Crystal record: Ta3Co2Ga6 (Pmmn)

The starting structure is that of Hf3V2Ga6 (Pmmn), with V replaced by Co, and Hf replaced by Ta.

VASP relaxed the atoms and the lattice in PBE, with PBE PAW potentials (Co, Ga_d, Ta_pv), a 520 eV cutoff, Gaussian smearing of 0.1 eV and 5×3×4 k-points along the computed cell's own vectors. The spins are collinear and spin–orbit coupling is left out, so no moment has an orbital part. An atom's moment is the part within a sphere round it, so the atoms' moments needn't add up to the cell's.

Computing times, on virtual CPUs of a shared server
Method | k-points | Work | Runs | Total CPU time
PBE (VASP) | 5×3×4 | 1 cell of 22 atoms, relaxed | 4 | 11 h
A total includes any relaxation, mostly from another method's geometry, and further runs for band edges, spin states, other properties or references, whose cells and meshes can differ.

The PBE formation energy is against the pure elements, each relaxed by the same method, and has no fitted corrections. In a test on known compounds, such values lay typically 0.05 eV per atom from measured enthalpies, and over 0.18 in one case of ten. It doesn't show whether the crystal is stable against other compounds.

The crystal is orthorhombic (Pmmn). Its 22-atom cell in JSON:
{"lattice_angstrom": [[5.176, 0.0, 0.0], [0.0, 8.3624, 0.0], [0.0, 0.0, 7.589]], "species": ["Co", "Co", "Co", "Co", "Ga", "Ga", "Ga", "Ga", "Ga", "Ga", "Ga", "Ga", "Ga", "Ga", "Ga", "Ga", "Ta", "Ta", "Ta", "Ta", "Ta", "Ta"], "fractional": [[0.25, 0.25, 0.5], [0.25, 0.75, 0.5], [0.75, 0.25, 0.5], [0.75, 0.75, 0.5], [0.5, 0.1891, 0.2388], [0.5, 0.8109, 0.2388], [0.0, 0.3109, 0.7612], [0.0, 0.6891, 0.7612], [0.5, 0.5, 0.6252], [0.0, 0.0, 0.3748], [0.0, 0.5, 0.4378], [0.5, 0.0, 0.5622], [0.2614, 0.5, 0.959], [0.7386, 0.5, 0.959], [0.2386, 0.0, 0.041], [0.7614, 0.0, 0.041], [0.5, 0.788, 0.8402], [0.5, 0.212, 0.8402], [0.0, 0.712, 0.1598], [0.0, 0.288, 0.1598], [0.5, 0.5, 0.2772], [0.0, 0.0, 0.7228]]}

Spin moments in μB, in the same order of atoms:
PBE: 0.00 0.00 0.00 0.00 0.00 0.00 0.00 0.00 0.00 0.00 0.00 0.00 0.00 0.00 0.00 0.00 0.00 0.00 0.00 0.00 0.00 0.00

Property | Method and value
Net spin moment of the 22-atom cell | PBE gives 0.00 μB
Formation energy | PBE gives −0.176 eV/atom
Volume | PBE gives 14.93 Å³ per atom

In PBE the state given has no atom with a moment of 0.1 μB or more, and no gap or one of under 0.1 eV. Its spins started with sizes of 2.5 μB on Co. The crystal was first relaxed from a start with parallel spins, and two other patterns of signs were then tried at that geometry. Both ended with much the same moments as the first. An order that wasn't tried may lie lower. The relaxation kept the symmetry of the atoms and their starting spins. Any distortions of under 0.02 Å were then averaged out.